Relaxed structures: Cu2SnHfO4

In Cu2SnHfO4, every Cu atom was replaced by Na, Ag or In. Each began in the structure of Cu2SnHfO4, and the atoms and the lattice relaxed within its symmetry.

Na2SnHfO4 (Cm), held on the lattice of Cu2SnHfO4, relaxed in rev-vdW-DF2 (VASP):
{"group": "Cm", "cell": {"a": 5.631, "b": 5.413, "c": 7.295, "beta": 101.49}, "sites": [["Hf", "2a", 0.4265, 0.5, 0.5518], ["Na", "2a", 0.0064, 0.5, 0.2536], ["Na", "2a", 0.0214, 0, 0.1811], ["O", "4b", 0.2212, 0.2559, 0.7156], ["O", "4b", 0.2997, 0.2576, 0.3651], ["Sn", "2a", 0.0038, 0.5, 0.8521]]}
